Relaxed structures: InSc3N4

Biaxial strain was applied to InSc3N4 in the (001) plane. Positive strain is tensile. Indices refer to the conventional cell of the ordered crystal (Pmm2). On the hexagonal axes of the simpler crystal in which Sc and In aren't told apart, (001) is of the type {10-10}. The atoms and the rest of the lattice relaxed, so that the only stress is the imposed one.

InSc3N4 (Pmm2), +1% biaxial strain in the (001) plane, relaxed in r2SCAN:
{"group": "Pmm2", "cell": {"a": 3.764, "b": 4.598, "c": 6.394}, "sites": [["In", "1c", 0.5, 0, 0.1659], ["N", "1a", 0, 0, 0.3415], ["N", "1b", 0, 0.5, 0.6692], ["N", "1c", 0.5, 0, 0.8224], ["N", "1d", 0.5, 0.5, 0.1676], ["Sc", "1a", 0, 0, 0.6688], ["Sc", "1b", 0, 0.5, 0.3327], ["Sc", "1d", 0.5, 0.5, 0.8319]]}

InSc3N4 (Pmm2), +1% biaxial strain in the (001) plane, relaxed in PBE:
{"group": "Pmm2", "cell": {"a": 3.781, "b": 4.623, "c": 6.426}, "sites": [["In", "1c", 0.5, 0, 0.1654], ["N", "1a", 0, 0, 0.343], ["N", "1b", 0, 0.5, 0.6694], ["N", "1c", 0.5, 0, 0.8209], ["N", "1d", 0.5, 0.5, 0.1676], ["Sc", "1a", 0, 0, 0.6689], ["Sc", "1b", 0, 0.5, 0.3331], ["Sc", "1d", 0.5, 0.5, 0.8317]]}

InSc3N4 (Pmm2), +2% biaxial strain in the (001) plane, relaxed in r2SCAN:
{"group": "Pmm2", "cell": {"a": 3.801, "b": 4.643, "c": 6.318}, "sites": [["In", "1c", 0.5, 0, 0.1675], ["N", "1a", 0, 0, 0.3398], ["N", "1b", 0, 0.5, 0.6706], ["N", "1c", 0.5, 0, 0.8207], ["N", "1d", 0.5, 0.5, 0.1692], ["Sc", "1a", 0, 0, 0.6703], ["Sc", "1b", 0, 0.5, 0.3314], ["Sc", "1d", 0.5, 0.5, 0.8305]]}

InSc3N4 (Pmm2), +2% biaxial strain in the (001) plane, relaxed in PBE:
{"group": "Pmm2", "cell": {"a": 3.819, "b": 4.669, "c": 6.351}, "sites": [["In", "1c", 0.5, 0, 0.1669], ["N", "1a", 0, 0, 0.3413], ["N", "1b", 0, 0.5, 0.6708], ["N", "1c", 0.5, 0, 0.8192], ["N", "1d", 0.5, 0.5, 0.1691], ["Sc", "1a", 0, 0, 0.6705], ["Sc", "1b", 0, 0.5, 0.3318], ["Sc", "1d", 0.5, 0.5, 0.8303]]}

InSc3N4 (Pmm2), +3% biaxial strain in the (001) plane, relaxed in r2SCAN:
{"group": "Pmm2", "cell": {"a": 3.838, "b": 4.689, "c": 6.242}, "sites": [["In", "1c", 0.5, 0, 0.1691], ["N", "1a", 0, 0, 0.338], ["N", "1b", 0, 0.5, 0.6721], ["N", "1c", 0.5, 0, 0.8188], ["N", "1d", 0.5, 0.5, 0.1709], ["Sc", "1a", 0, 0, 0.6719], ["Sc", "1b", 0, 0.5, 0.33], ["Sc", "1d", 0.5, 0.5, 0.8291]]}

InSc3N4 (Pmm2), +3% biaxial strain in the (001) plane, relaxed in PBE:
{"group": "Pmm2", "cell": {"a": 3.856, "b": 4.715, "c": 6.275}, "sites": [["In", "1c", 0.5, 0, 0.1685], ["N", "1a", 0, 0, 0.3397], ["N", "1b", 0, 0.5, 0.6722], ["N", "1c", 0.5, 0, 0.8174], ["N", "1d", 0.5, 0.5, 0.1707], ["Sc", "1a", 0, 0, 0.6721], ["Sc", "1b", 0, 0.5, 0.3305], ["Sc", "1d", 0.5, 0.5, 0.8289]]}

InSc3N4 (Pmm2), +3% biaxial strain in the (001) plane, other dimensions held, relaxed in r2SCAN:
{"group": "Pmm2", "cell": {"a": 3.838, "b": 4.689, "c": 6.468}, "sites": [["In", "1c", 0.5, 0, 0.1663], ["N", "1a", 0, 0, 0.3412], ["N", "1b", 0, 0.5, 0.6695], ["N", "1c", 0.5, 0, 0.8217], ["N", "1d", 0.5, 0.5, 0.168], ["Sc", "1a", 0, 0, 0.6691], ["Sc", "1b", 0, 0.5, 0.3326], ["Sc", "1d", 0.5, 0.5, 0.8315]]}

InSc3N4 (Pmm2), +3% biaxial strain in the (001) plane, other dimensions held, relaxed in PBE:
{"group": "Pmm2", "cell": {"a": 3.856, "b": 4.715, "c": 6.5}, "sites": [["In", "1c", 0.5, 0, 0.1658], ["N", "1a", 0, 0, 0.3429], ["N", "1b", 0, 0.5, 0.6697], ["N", "1c", 0.5, 0, 0.8201], ["N", "1d", 0.5, 0.5, 0.1679], ["Sc", "1a", 0, 0, 0.6693], ["Sc", "1b", 0, 0.5, 0.3331], ["Sc", "1d", 0.5, 0.5, 0.8312]]}
